Relaxed structures from a DFT study of P on Mo's site in MoS2 (P63/mmc)

They can include metastable forms and reference structures, such as a clean host or a free molecule. Learned potentials proposed many of the starting structures, and made any amorphous part.

A periodic cell (Mo17PS36, charge +1, atomic moments summing to 1.7 μB), relaxed in r2SCAN+rVV10:
54
Lattice="9.5196 0 0 4.7598 8.2442 0 0 0 12.4361" pbc="T T T"
S 1.663 0.858 1.458
S 4.766 0.87 1.513
S 7.866 0.863 1.456
S 4.761 6.333 1.526
S 3.124 3.666 1.613
S 6.388 3.681 1.612
S 7.962 6.347 1.59
S 11.082 6.355 1.576
S 9.507 3.443 1.936
P 9.522 1.224 2.823
Mo 3.238 1.799 3.095
Mo 6.278 1.811 3.09
Mo 4.746 4.544 3.132
Mo 6.325 7.285 3.076
Mo 9.524 7.328 3.142
Mo 12.703 7.272 3.08
Mo 11.105 4.634 3.243
Mo 7.922 4.635 3.252
S 1.49 1.039 4.49
S 8.03 1.047 4.487
S 4.768 0.905 4.698
S 3.173 3.632 4.703
S 6.329 3.638 4.703
S 4.761 6.4 4.668
S 7.888 6.513 4.714
S 11.15 6.502 4.727
S 9.509 3.847 4.851
S 3.17 1.824 7.764
S 6.346 1.824 7.764
S 9.518 1.827 7.765
S 4.757 4.575 7.763
S 7.933 4.578 7.764
S 11.102 4.578 7.763
S 6.342 7.328 7.763
S 9.517 7.328 7.766
S 12.694 7.328 7.763
Mo 1.587 0.916 9.319
Mo 4.762 0.916 9.317
Mo 7.938 0.916 9.318
Mo 3.174 3.664 9.314
Mo 6.35 3.664 9.313
Mo 9.522 3.667 9.312
Mo 4.762 6.411 9.313
Mo 7.935 6.412 9.314
Mo 11.109 6.412 9.313
S 3.171 1.831 10.87
S 6.346 1.831 10.868
S 9.518 1.833 10.869
S 4.757 4.574 10.866
S 7.932 4.576 10.869
S 11.103 4.577 10.87
S 6.344 7.321 10.867
S 9.519 7.322 10.868
S 12.692 7.321 10.866

A periodic cell (Mo17PS36, charge -1), relaxed in r2SCAN+rVV10:
54
Lattice="9.5196 0 0 4.7598 8.2442 0 0 0 12.4361" pbc="T T T"
S 4.764 0.917 1.53
S 7.975 6.44 1.536
S 11.107 6.417 1.537
S 1.599 0.867 1.579
S 3.186 3.674 1.551
S 6.367 3.661 1.577
S 9.483 3.706 1.581
S 4.765 6.428 1.577
S 7.948 0.923 1.656
Mo 3.207 1.829 3.103
Mo 6.302 1.808 3.12
P 9.98 2.1 3.085
Mo 4.771 4.582 3.108
Mo 7.929 4.645 3.103
Mo 11.117 4.608 3.105
Mo 6.397 7.291 3.102
Mo 9.528 7.336 3.109
Mo 12.654 7.3 3.122
S 1.581 0.872 4.606
S 7.907 0.897 4.631
S 6.369 3.668 4.643
S 9.477 3.681 4.608
S 4.773 6.425 4.645
S 4.751 0.914 4.692
S 3.183 3.671 4.66
S 7.971 6.437 4.674
S 11.099 6.407 4.686
S 3.176 1.834 7.771
S 6.352 1.831 7.768
S 9.522 1.833 7.772
S 4.764 4.582 7.774
S 7.938 4.581 7.772
S 11.109 4.581 7.772
S 6.35 7.331 7.773
S 9.525 7.332 7.772
S 12.696 7.333 7.768
Mo 1.594 0.922 9.326
Mo 4.77 0.924 9.326
Mo 7.94 0.921 9.326
Mo 3.181 3.67 9.326
Mo 6.356 3.667 9.327
Mo 9.527 3.67 9.327
Mo 4.766 6.421 9.327
Mo 7.942 6.419 9.327
Mo 11.116 6.419 9.326
S 3.176 1.834 10.881
S 6.352 1.831 10.885
S 9.522 1.833 10.88
S 4.764 4.582 10.879
S 7.936 4.582 10.88
S 11.11 4.582 10.881
S 6.35 7.332 10.881
S 9.526 7.331 10.881
S 12.695 7.334 10.884

A periodic cell (Mo17PS36, charge -3), relaxed in r2SCAN+rVV10:
54
Lattice="9.5196 0 0 4.7598 8.2442 0 0 0 12.4361" pbc="T T T"
S 1.626 0.87 1.544
S 4.765 0.916 1.528
S 7.962 6.436 1.546
S 11.106 6.425 1.537
S 7.883 0.887 1.552
S 3.18 3.67 1.556
S 6.364 3.657 1.575
S 9.5 3.72 1.55
S 4.766 6.428 1.577
Mo 3.209 1.817 3.109
Mo 6.308 1.812 3.107
P 9.977 2.1 3.1
Mo 4.765 4.58 3.109
Mo 7.933 4.634 3.105
Mo 11.106 4.615 3.108
Mo 6.39 7.299 3.111
Mo 9.531 7.339 3.108
Mo 12.66 7.304 3.112
S 6.367 3.661 4.641
S 4.763 6.427 4.642
S 1.626 0.87 4.671
S 4.769 0.912 4.688
S 7.884 0.881 4.668
S 3.179 3.67 4.661
S 9.497 3.725 4.669
S 7.964 6.431 4.67
S 11.105 6.419 4.681
S 3.178 1.831 7.775
S 6.354 1.828 7.763
S 9.517 1.833 7.761
S 4.768 4.587 7.768
S 7.938 4.58 7.776
S 11.108 4.581 7.773
S 6.345 7.332 7.775
S 9.525 7.335 7.771
S 12.697 7.341 7.761
Mo 1.584 0.926 9.323
Mo 4.778 0.923 9.332
Mo 7.941 0.921 9.326
Mo 3.183 3.669 9.325
Mo 6.357 3.653 9.322
Mo 9.526 3.656 9.33
Mo 4.757 6.429 9.331
Mo 7.945 6.426 9.326
Mo 11.121 6.429 9.321
S 3.174 1.834 10.882
S 6.36 1.827 10.893
S 9.52 1.828 10.892
S 4.771 4.582 10.885
S 7.934 4.579 10.875
S 11.108 4.585 10.875
S 6.346 7.334 10.878
S 9.527 7.331 10.882
S 12.695 7.336 10.888

A periodic cell (Mo17PS36, charge -2, atomic moments summing to 0.7 μB), relaxed in r2SCAN+rVV10:
54
Lattice="9.5196 0 0 4.7598 8.2442 0 0 0 12.4361" pbc="T T T"
S 4.768 0.916 1.53
S 7.968 6.437 1.543
S 11.109 6.424 1.539
S 1.612 0.872 1.556
S 7.925 0.91 1.613
S 3.183 3.672 1.554
S 6.365 3.658 1.577
S 9.495 3.712 1.56
S 4.764 6.427 1.578
Mo 3.207 1.823 3.105
Mo 6.305 1.812 3.117
P 9.968 2.092 3.084
Mo 4.768 4.581 3.109
Mo 7.931 4.638 3.104
Mo 11.111 4.611 3.106
Mo 6.392 7.296 3.106
Mo 9.531 7.338 3.11
Mo 12.659 7.301 3.121
S 1.598 0.878 4.636
S 6.368 3.666 4.643
S 9.49 3.694 4.637
S 4.77 6.425 4.645
S 4.759 0.913 4.691
S 7.893 0.887 4.66
S 3.18 3.67 4.66
S 7.966 6.433 4.671
S 11.101 6.412 4.684
S 3.178 1.833 7.771
S 6.353 1.831 7.765
S 9.522 1.834 7.768
S 4.766 4.584 7.77
S 7.938 4.581 7.772
S 11.109 4.581 7.771
S 6.347 7.332 7.772
S 9.524 7.332 7.771
S 12.697 7.337 7.764
Mo 1.593 0.923 9.325
Mo 4.773 0.924 9.328
Mo 7.941 0.922 9.325
Mo 3.182 3.67 9.326
Mo 6.356 3.663 9.324
Mo 9.527 3.667 9.328
Mo 4.763 6.423 9.328
Mo 7.941 6.42 9.326
Mo 11.118 6.422 9.323
S 3.176 1.834 10.882
S 6.356 1.83 10.888
S 9.522 1.832 10.884
S 4.766 4.583 10.882
S 7.935 4.58 10.879
S 11.11 4.583 10.879
S 6.348 7.333 10.881
S 9.525 7.33 10.881
S 12.695 7.335 10.886

A periodic cell (Mo17PS36, atomic moments summing to 0.8 μB), relaxed in r2SCAN+rVV10:
54
Lattice="9.5196 0 0 4.7598 8.2442 0 0 0 12.4361" pbc="T T T"
S 1.656 0.874 1.475
S 4.765 0.879 1.518
S 7.848 0.856 1.465
S 4.766 6.35 1.538
S 3.152 3.681 1.59
S 6.4 3.683 1.618
S 7.965 6.348 1.594
S 11.081 6.365 1.565
S 9.536 3.443 1.933
P 9.495 1.229 2.855
Mo 3.224 1.819 3.086
Mo 6.277 1.812 3.093
Mo 4.756 4.551 3.131
Mo 6.334 7.298 3.081
Mo 9.526 7.33 3.132
Mo 12.681 7.265 3.084
Mo 11.124 4.614 3.204
Mo 7.938 4.63 3.257
S 7.996 0.991 4.51
S 1.481 1.06 4.488
S 4.759 0.908 4.685
S 3.186 3.636 4.687
S 6.333 3.634 4.702
S 4.767 6.402 4.663
S 7.899 6.522 4.7
S 11.132 6.464 4.72
S 9.493 3.83 4.832
S 3.17 1.825 7.766
S 6.346 1.824 7.766
S 9.518 1.827 7.766
S 4.759 4.575 7.764
S 7.931 4.578 7.76
S 11.105 4.576 7.762
S 6.342 7.328 7.765
S 9.518 7.327 7.766
S 12.694 7.328 7.764
Mo 1.588 0.917 9.321
Mo 4.763 0.916 9.32
Mo 7.938 0.916 9.321
Mo 3.175 3.664 9.318
Mo 6.351 3.664 9.316
Mo 9.522 3.666 9.312
Mo 4.764 6.412 9.317
Mo 7.936 6.412 9.315
Mo 11.11 6.412 9.315
S 3.171 1.829 10.873
S 6.346 1.829 10.872
S 9.518 1.833 10.871
S 4.759 4.574 10.869
S 7.933 4.575 10.868
S 11.102 4.575 10.87
S 6.345 7.321 10.87
S 9.519 7.321 10.87
S 12.691 7.322 10.87

A periodic cell (Mo17PS36, charge +1, atomic moments summing to 1.7 μB), relaxed in r2SCAN+rVV10:
54
Lattice="9.5196 0 0 4.7598 8.2442 0 0 0 12.4361" pbc="T T T"
S 4.742 0.898 1.499
S 4.744 6.396 1.543
S 7.936 6.425 1.514
S 11.072 6.423 1.505
S 1.536 0.916 1.612
S 7.939 0.928 1.609
S 9.489 3.644 1.62
S 3.134 3.653 1.557
S 6.334 3.664 1.556
Mo 3.214 1.8 3.097
Mo 6.253 1.814 3.099
P 9.501 1.811 3.094
Mo 4.73 4.56 3.098
Mo 7.888 4.641 3.099
Mo 11.095 4.64 3.099
Mo 6.355 7.267 3.092
Mo 9.505 7.332 3.096
Mo 12.637 7.265 3.087
S 1.533 0.916 4.57
S 7.944 0.926 4.574
S 3.134 3.648 4.638
S 9.488 3.646 4.58
S 6.336 3.663 4.642
S 4.745 6.398 4.64
S 4.743 0.894 4.696
S 7.931 6.43 4.677
S 11.078 6.426 4.683
S 3.171 1.827 7.762
S 6.344 1.825 7.761
S 9.516 1.828 7.761
S 4.757 4.574 7.763
S 7.932 4.575 7.76
S 11.103 4.575 7.761
S 6.343 7.324 7.761
S 9.517 7.325 7.764
S 12.691 7.325 7.761
Mo 1.588 0.916 9.311
Mo 4.763 0.917 9.314
Mo 7.937 0.917 9.312
Mo 3.175 3.664 9.313
Mo 6.35 3.664 9.311
Mo 9.522 3.665 9.312
Mo 4.763 6.413 9.313
Mo 7.934 6.412 9.312
Mo 11.11 6.413 9.312
S 3.167 1.827 10.864
S 6.347 1.828 10.864
S 9.517 1.827 10.861
S 4.757 4.576 10.862
S 7.929 4.575 10.862
S 11.103 4.576 10.863
S 6.344 7.325 10.863
S 9.517 7.323 10.862
S 12.689 7.326 10.864

A periodic cell (Mo17PS36, atomic moments summing to 0.9 μB), relaxed in r2SCAN+rVV10:
54
Lattice="9.5196 0 0 4.7598 8.2442 0 0 0 12.4361" pbc="T T T"
S 7.752 0.727 1.347
S 4.706 0.851 1.494
S 6.369 3.638 1.534
S 11.046 6.279 1.498
S 4.809 6.358 1.528
S 7.953 6.365 1.538
S 3.176 3.608 1.557
S 1.496 0.847 1.7
S 9.448 3.511 1.708
Mo 6.291 1.767 3.011
Mo 12.644 7.23 2.968
Mo 3.217 1.791 3.134
Mo 4.774 4.531 3.092
Mo 11.141 4.535 3.138
Mo 7.908 4.581 3.139
Mo 6.404 7.224 3.138
Mo 9.52 7.27 3.088
P 10.056 2.075 3.34
S 8.122 0.98 4.257
S 6.352 3.577 4.627
S 4.731 6.386 4.607
S 11.145 6.406 4.639
S 1.661 0.793 4.741
S 4.818 0.86 4.655
S 3.219 3.633 4.687
S 9.496 3.68 4.725
S 7.989 6.383 4.705
S 3.168 1.828 7.767
S 6.341 1.824 7.767
S 9.506 1.825 7.768
S 4.752 4.577 7.765
S 7.925 4.575 7.765
S 11.1 4.577 7.766
S 6.336 7.324 7.766
S 9.515 7.327 7.768
S 12.684 7.329 7.766
Mo 1.582 0.917 9.316
Mo 4.758 0.917 9.322
Mo 7.928 0.915 9.326
Mo 3.17 3.664 9.318
Mo 6.343 3.664 9.317
Mo 9.517 3.663 9.317
Mo 4.754 6.413 9.318
Mo 7.93 6.414 9.317
Mo 11.104 6.412 9.32
S 3.161 1.828 10.872
S 6.338 1.83 10.876
S 9.513 1.828 10.873
S 4.751 4.576 10.87
S 7.925 4.576 10.869
S 11.098 4.573 10.871
S 6.339 7.327 10.87
S 9.511 7.322 10.872
S 12.684 7.322 10.877

A periodic cell (Mo17PS36, atomic moments summing to 0.9 μB), relaxed in r2SCAN+rVV10:
54
Lattice="9.5196 0 0 4.7598 8.2442 0 0 0 12.4361" pbc="T T T"
S 4.763 0.917 1.537
S 3.201 3.681 1.544
S 7.982 6.445 1.518
S 11.103 6.411 1.538
S 1.599 0.871 1.569
S 7.936 0.911 1.649
S 6.375 3.654 1.579
S 9.482 3.704 1.572
S 4.767 6.438 1.575
Mo 3.204 1.849 3.102
Mo 6.295 1.8 3.132
P 9.973 2.096 3.069
Mo 4.78 4.588 3.109
Mo 11.134 4.594 3.102
Mo 7.932 4.661 3.103
Mo 6.413 7.287 3.099
Mo 9.525 7.333 3.11
Mo 12.641 7.297 3.12
S 1.57 0.874 4.603
S 6.378 3.668 4.65
S 9.477 3.672 4.605
S 4.775 6.436 4.646
S 4.738 0.913 4.691
S 7.877 0.883 4.657
S 3.195 3.678 4.665
S 7.976 6.441 4.69
S 11.094 6.399 4.685
S 3.177 1.834 7.774
S 6.351 1.832 7.77
S 9.522 1.833 7.774
S 4.765 4.582 7.775
S 7.939 4.581 7.774
S 11.109 4.58 7.773
S 6.35 7.331 7.775
S 9.524 7.331 7.775
S 12.697 7.332 7.771
Mo 1.595 0.923 9.327
Mo 4.77 0.924 9.327
Mo 7.94 0.922 9.325
Mo 3.181 3.671 9.326
Mo 6.356 3.668 9.327
Mo 9.528 3.67 9.327
Mo 4.767 6.421 9.328
Mo 7.942 6.419 9.327
Mo 11.117 6.419 9.326
S 3.176 1.835 10.88
S 6.353 1.832 10.882
S 9.521 1.833 10.879
S 4.764 4.583 10.878
S 7.937 4.581 10.879
S 11.11 4.582 10.879
S 6.35 7.333 10.88
S 9.525 7.331 10.878
S 12.695 7.334 10.882

A periodic cell (Mo17PS36, charge -1), relaxed in r2SCAN+rVV10:
54
Lattice="9.5196 0 0 4.7598 8.2442 0 0 0 12.4361" pbc="T T T"
S 7.861 0.887 1.48
S 6.299 3.7 1.535
S 9.519 3.765 1.483
S 11.07 6.453 1.506
S 4.703 0.928 1.556
S 3.149 3.635 1.59
S 4.789 6.435 1.59
S 7.885 6.477 1.587
S 1.377 1.032 1.938
P 9.005 2.139 2.883
Mo 6.288 1.851 3.079
Mo 4.725 4.584 3.119
Mo 7.904 4.609 3.077
Mo 11.106 4.652 3.081
Mo 9.515 7.343 3.125
Mo 12.647 7.283 3.079
Mo 3.201 1.817 3.208
Mo 6.351 7.309 3.222
S 8.056 0.927 4.49
S 9.572 3.556 4.494
S 4.811 0.915 4.717
S 3.138 3.69 4.677
S 6.337 3.68 4.653
S 4.722 6.406 4.684
S 7.977 6.362 4.689
S 11.095 6.435 4.679
S 1.722 0.828 4.852
S 3.172 1.825 7.768
S 6.347 1.823 7.77
S 9.516 1.824 7.771
S 4.755 4.571 7.77
S 7.933 4.566 7.771
S 11.1 4.571 7.771
S 6.342 7.315 7.768
S 9.518 7.32 7.771
S 12.689 7.322 7.772
Mo 1.589 0.908 9.319
Mo 4.759 0.912 9.325
Mo 7.935 0.912 9.329
Mo 3.172 3.656 9.328
Mo 6.345 3.659 9.325
Mo 9.52 3.657 9.329
Mo 4.76 6.406 9.328
Mo 7.932 6.406 9.324
Mo 11.106 6.408 9.328
S 3.166 1.819 10.883
S 6.341 1.825 10.88
S 9.522 1.82 10.881
S 4.755 4.571 10.882
S 7.927 4.572 10.879
S 11.104 4.572 10.882
S 6.344 7.323 10.882
S 9.514 7.321 10.88
S 12.691 7.321 10.882

A periodic cell (Mo17PS36, charge -1), relaxed in r2SCAN+rVV10:
54
Lattice="9.5196 0 0 4.7598 8.2442 0 0 0 12.4361" pbc="T T T"
S 4.767 0.914 1.513
S 7.96 6.429 1.54
S 11.101 6.425 1.519
S 1.546 0.924 1.632
S 7.973 0.937 1.633
S 9.51 3.629 1.634
S 3.165 3.665 1.556
S 6.35 3.681 1.558
S 4.772 6.408 1.559
Mo 3.222 1.82 3.098
Mo 6.288 1.836 3.1
P 9.528 1.858 3.111
Mo 4.751 4.574 3.101
Mo 7.918 4.626 3.1
Mo 11.115 4.629 3.1
Mo 6.378 7.291 3.099
Mo 9.529 7.338 3.1
Mo 12.666 7.277 3.099
S 1.549 0.923 4.567
S 7.973 0.934 4.57
S 9.51 3.627 4.57
S 3.164 3.662 4.643
S 6.351 3.679 4.643
S 4.773 6.409 4.642
S 4.766 0.913 4.686
S 7.959 6.43 4.66
S 11.102 6.426 4.681
S 3.171 1.83 7.773
S 6.347 1.83 7.772
S 9.519 1.831 7.774
S 4.758 4.579 7.775
S 7.934 4.578 7.774
S 11.104 4.578 7.773
S 6.345 7.328 7.774
S 9.52 7.329 7.775
S 12.693 7.329 7.772
Mo 1.59 0.919 9.328
Mo 4.764 0.92 9.329
Mo 7.937 0.919 9.329
Mo 3.176 3.667 9.329
Mo 6.351 3.667 9.329
Mo 9.523 3.667 9.329
Mo 4.763 6.417 9.329
Mo 7.937 6.416 9.329
Mo 11.111 6.415 9.328
S 3.171 1.83 10.885
S 6.347 1.83 10.885
S 9.519 1.831 10.883
S 4.758 4.579 10.882
S 7.932 4.578 10.883
S 11.104 4.579 10.884
S 6.346 7.33 10.884
S 9.521 7.328 10.883
S 12.692 7.33 10.885

A periodic cell (Mo17PS36, charge -1), relaxed in r2SCAN+rVV10:
54
Lattice="9.5196 0 0 4.7598 8.2442 0 0 0 12.4361" pbc="T T T"
S 7.768 0.762 1.345
S 4.713 0.848 1.493
S 6.371 3.641 1.543
S 4.805 6.348 1.542
S 11.073 6.315 1.499
S 3.172 3.605 1.559
S 7.951 6.366 1.554
S 1.476 0.836 1.7
S 9.45 3.523 1.7
Mo 6.301 1.762 3.002
Mo 12.669 7.23 3
Mo 3.211 1.771 3.126
Mo 4.772 4.522 3.099
Mo 11.123 4.549 3.127
Mo 7.921 4.577 3.139
Mo 6.386 7.226 3.139
Mo 9.527 7.274 3.089
P 10.036 2.073 3.306
S 8.13 0.964 4.257
S 6.356 3.572 4.622
S 4.734 6.371 4.624
S 11.143 6.4 4.646
S 1.648 0.796 4.721
S 4.815 0.862 4.653
S 3.201 3.62 4.673
S 9.498 3.689 4.723
S 7.983 6.384 4.69
S 3.168 1.828 7.767
S 6.341 1.823 7.767
S 9.507 1.826 7.768
S 4.753 4.576 7.764
S 7.925 4.574 7.764
S 11.1 4.578 7.767
S 6.336 7.325 7.764
S 9.517 7.327 7.767
S 12.683 7.329 7.765
Mo 1.582 0.917 9.317
Mo 4.758 0.917 9.323
Mo 7.928 0.915 9.328
Mo 3.17 3.664 9.32
Mo 6.343 3.662 9.318
Mo 9.516 3.664 9.318
Mo 4.754 6.413 9.317
Mo 7.93 6.413 9.315
Mo 11.105 6.413 9.322
S 3.162 1.828 10.875
S 6.34 1.828 10.882
S 9.513 1.829 10.876
S 4.752 4.576 10.872
S 7.925 4.577 10.87
S 11.098 4.574 10.875
S 6.339 7.326 10.872
S 9.51 7.322 10.875
S 12.687 7.324 10.881

A periodic cell (Mo17PS36, charge -3), relaxed in r2SCAN+rVV10:
54
Lattice="9.5196 0 0 4.7598 8.2442 0 0 0 12.4361" pbc="T T T"
S 4.754 0.921 1.539
S 7.877 0.887 1.531
S 11.086 6.449 1.522
S 1.573 0.915 1.62
S 3.143 3.659 1.581
S 6.33 3.687 1.566
S 9.524 3.726 1.555
S 4.757 6.428 1.587
S 7.924 6.432 1.577
Mo 3.195 1.807 3.128
Mo 6.294 1.836 3.114
P 9.087 2.071 3.053
Mo 4.732 4.582 3.12
Mo 7.927 4.61 3.116
Mo 11.099 4.661 3.114
Mo 6.354 7.325 3.131
Mo 9.521 7.34 3.117
Mo 12.639 7.286 3.12
S 1.616 0.894 4.668
S 4.767 0.917 4.698
S 7.878 0.879 4.689
S 3.14 3.662 4.659
S 6.338 3.683 4.665
S 9.533 3.72 4.661
S 4.75 6.423 4.662
S 7.939 6.423 4.665
S 11.088 6.44 4.709
S 3.167 1.821 7.766
S 6.345 1.823 7.758
S 9.51 1.825 7.761
S 4.758 4.578 7.76
S 7.925 4.571 7.77
S 11.096 4.568 7.762
S 6.337 7.317 7.765
S 9.517 7.325 7.766
S 12.69 7.329 7.761
Mo 1.58 0.914 9.318
Mo 4.768 0.92 9.324
Mo 7.929 0.916 9.324
Mo 6.344 3.646 9.319
Mo 3.171 3.661 9.323
Mo 9.515 3.652 9.326
Mo 4.755 6.412 9.331
Mo 7.938 6.414 9.324
Mo 11.111 6.404 9.315
S 3.165 1.822 10.879
S 6.348 1.822 10.886
S 9.515 1.819 10.884
S 4.761 4.569 10.885
S 7.92 4.571 10.878
S 11.099 4.573 10.878
S 6.341 7.324 10.881
S 9.523 7.322 10.878
S 12.685 7.322 10.883

A periodic cell (Mo37PS76, charge +1, atomic moments summing to 1.7 μB), relaxed in r2SCAN+rVV10:
114
Lattice="-11.1062 -8.2442 0 1.5866 -13.7404 0 -3.1732 -5.4962 12.4361" pbc="T T T"
S -7.855 -21.114 1.466
S -1.601 -15.611 1.541
S -3.219 -12.851 1.541
S -0.072 -12.866 1.465
S -11.107 -10.152 1.514
S -7.921 -10.117 1.54
S -6.297 -7.354 1.544
S -6.38 -18.297 1.619
S -7.953 -15.607 1.622
S -4.771 -15.589 1.58
S -9.515 -12.862 1.582
S -6.362 -12.842 1.572
S -4.752 -10.088 1.569
S -1.552 -10.05 1.613
S 0.026 -7.36 1.622
S -3.156 -7.339 1.58
S -4.764 -4.591 1.574
S -1.59 -4.609 1.57
S -9.519 -18.544 1.959
P -9.517 -20.775 2.838
Mo -6.273 -20.17 3.091
Mo -4.755 -17.412 3.142
Mo -6.344 -14.652 3.146
Mo -3.167 -14.67 3.115
Mo 0.007 -14.718 3.067
Mo -11.109 -11.934 3.119
Mo -7.937 -11.914 3.129
Mo -4.772 -11.921 3.12
Mo -1.656 -11.923 3.088
Mo -9.527 -9.225 3.067
Mo -6.354 -9.177 3.113
Mo -3.174 -9.167 3.138
Mo -4.745 -6.426 3.128
Mo -1.586 -6.414 3.147
Mo -3.172 -3.675 3.123
Mo -9.516 -14.656 3.175
Mo -7.924 -17.351 3.26
Mo -0.01 -9.109 3.254
S -8.008 -20.963 4.49
S 0.081 -12.711 4.488
S -6.318 -18.353 4.709
S -3.161 -18.33 4.688
S -4.743 -15.576 4.688
S -1.562 -15.563 4.667
S -9.522 -12.806 4.701
S -6.347 -12.814 4.691
S -3.183 -12.845 4.672
S -11.109 -10.087 4.659
S -7.957 -10.064 4.671
S -4.774 -10.09 4.678
S -1.614 -10.108 4.704
S -6.335 -7.354 4.676
S -3.176 -7.337 4.697
S -1.592 -4.575 4.689
S -11.126 -15.507 4.756
S -7.906 -15.503 4.757
S -9.518 -18.148 4.863
S -11.103 -22.891 7.779
S -9.519 -20.148 7.786
S -6.35 -20.15 7.779
S -11.103 -17.4 7.783
S -7.933 -17.398 7.784
S -4.76 -17.398 7.781
S -1.585 -17.4 7.778
S -12.691 -14.651 7.78
S -9.516 -14.651 7.785
S -6.343 -14.65 7.785
S -3.172 -14.65 7.78
S -11.104 -11.902 7.782
S -7.931 -11.903 7.782
S -4.757 -11.906 7.781
S -1.582 -11.908 7.781
S -9.521 -9.151 7.78
S -6.347 -9.157 7.778
S -3.171 -9.159 7.778
S -4.761 -6.408 7.777
Mo -9.52 -23.81 9.336
Mo -11.104 -21.064 9.341
Mo -7.934 -21.063 9.34
Mo -12.691 -18.318 9.334
Mo -9.518 -18.315 9.338
Mo -6.345 -18.316 9.336
Mo -3.172 -18.316 9.332
Mo -11.104 -15.568 9.335
Mo -7.93 -15.567 9.339
Mo -4.756 -15.566 9.338
Mo -1.585 -15.566 9.332
Mo -12.692 -12.819 9.334
Mo -9.517 -12.818 9.337
Mo -6.343 -12.819 9.338
Mo -3.17 -12.821 9.337
Mo -7.934 -10.07 9.335
Mo -4.759 -10.073 9.333
Mo -6.347 -7.325 9.332
Mo -3.173 -7.325 9.33
S -11.108 -22.899 10.894
S -7.933 -22.897 10.892
S -12.692 -20.148 10.893
S -9.519 -20.147 10.896
S -6.344 -20.148 10.89
S -11.107 -17.4 10.891
S -7.931 -17.4 10.893
S -4.758 -17.4 10.889
S -1.586 -17.398 10.885
S -12.694 -14.654 10.885
S -9.519 -14.651 10.892
S -6.342 -14.651 10.894
S -3.167 -14.653 10.893
S -11.106 -11.902 10.89
S -7.931 -11.901 10.891
S -4.757 -11.903 10.892
S -6.345 -9.156 10.887
S -3.173 -9.158 10.886
S -4.759 -6.411 10.883

A periodic cell (Mo37PS76, charge -1), relaxed in r2SCAN+rVV10:
114
Lattice="-11.1062 -8.2442 0 1.5866 -13.7404 0 -3.1732 -5.4962 12.4361" pbc="T T T"
S -0.148 -12.964 1.364
S -1.623 -15.662 1.501
S -4.77 -15.642 1.546
S -3.219 -12.894 1.505
S -11.07 -10.131 1.54
S -1.566 -10.1 1.54
S -1.577 -4.62 1.547
S -6.34 -18.374 1.576
S -7.935 -15.638 1.562
S -9.496 -12.872 1.564
S -6.34 -12.891 1.552
S -7.895 -10.14 1.561
S -4.747 -10.126 1.556
S -6.346 -7.38 1.565
S -3.158 -7.37 1.558
S 0.015 -7.347 1.559
S -4.759 -4.643 1.555
S -8.034 -21.126 1.725
S -9.572 -18.461 1.725
Mo -0.021 -14.734 3.004
Mo -1.614 -11.97 3.004
Mo -4.742 -17.455 3.119
Mo -9.506 -14.696 3.124
Mo -6.341 -14.716 3.113
Mo -3.177 -14.714 3.074
Mo -7.898 -11.967 3.118
Mo -4.756 -11.974 3.1
Mo -11.097 -11.949 3.104
Mo -9.468 -9.274 3.141
Mo -6.324 -9.213 3.121
Mo -3.154 -9.212 3.104
Mo -0.023 -9.14 3.141
Mo -4.745 -6.468 3.116
Mo -1.572 -6.435 3.112
Mo -3.175 -3.714 3.098
Mo -6.287 -20.193 3.154
Mo -7.891 -17.421 3.156
P -8.995 -19.905 3.326
S -10.913 -21.015 4.284
S -1.572 -15.599 4.623
S -3.137 -12.883 4.623
S -1.579 -10.175 4.633
S -11.143 -10.105 4.633
S -7.86 -21.179 4.731
S -6.302 -18.354 4.706
S -3.152 -18.369 4.668
S -9.532 -18.289 4.734
S -11.107 -15.567 4.692
S -7.914 -15.597 4.694
S -4.737 -15.62 4.66
S -9.506 -12.858 4.667
S -6.32 -12.89 4.67
S -7.879 -10.16 4.694
S -4.732 -10.139 4.66
S -6.303 -7.387 4.69
S -3.15 -7.378 4.662
S -1.584 -4.606 4.66
S -11.108 -22.893 7.768
S -9.523 -20.15 7.774
S -6.346 -20.147 7.775
S -11.108 -17.4 7.771
S -7.933 -17.4 7.775
S -4.76 -17.402 7.773
S -1.591 -17.402 7.77
S -12.695 -14.652 7.772
S -9.522 -14.651 7.774
S -6.348 -14.653 7.772
S -3.175 -14.652 7.768
S -11.109 -11.903 7.772
S -7.937 -11.906 7.773
S -4.762 -11.906 7.769
S -1.585 -11.907 7.767
S -9.523 -9.157 7.772
S -6.349 -9.157 7.771
S -3.174 -9.158 7.769
S -4.762 -6.409 7.772
Mo -9.525 -23.813 9.328
Mo -11.109 -21.066 9.33
Mo -7.935 -21.066 9.328
Mo -12.695 -18.319 9.324
Mo -9.522 -18.318 9.328
Mo -6.347 -18.316 9.331
Mo -3.177 -18.319 9.331
Mo -11.109 -15.569 9.328
Mo -7.936 -15.569 9.329
Mo -4.761 -15.57 9.326
Mo -1.589 -15.57 9.323
Mo -12.697 -12.82 9.326
Mo -9.524 -12.821 9.33
Mo -6.349 -12.822 9.327
Mo -3.174 -12.822 9.325
Mo -7.936 -10.075 9.327
Mo -4.762 -10.075 9.325
Mo -6.347 -7.327 9.329
Mo -3.176 -7.326 9.326
S -11.112 -22.9 10.885
S -7.935 -22.898 10.883
S -12.696 -20.148 10.883
S -9.521 -20.149 10.885
S -6.347 -20.149 10.885
S -11.11 -17.401 10.882
S -7.936 -17.4 10.885
S -4.761 -17.399 10.887
S -1.59 -17.4 10.883
S -9.522 -14.652 10.886
S -6.348 -14.653 10.885
S -3.172 -14.653 10.883
S -12.695 -14.65 10.885
S -11.113 -11.905 10.886
S -7.935 -11.905 10.885
S -4.761 -11.906 10.882
S -6.347 -9.16 10.882
S -3.175 -9.158 10.882
S -4.76 -6.412 10.886
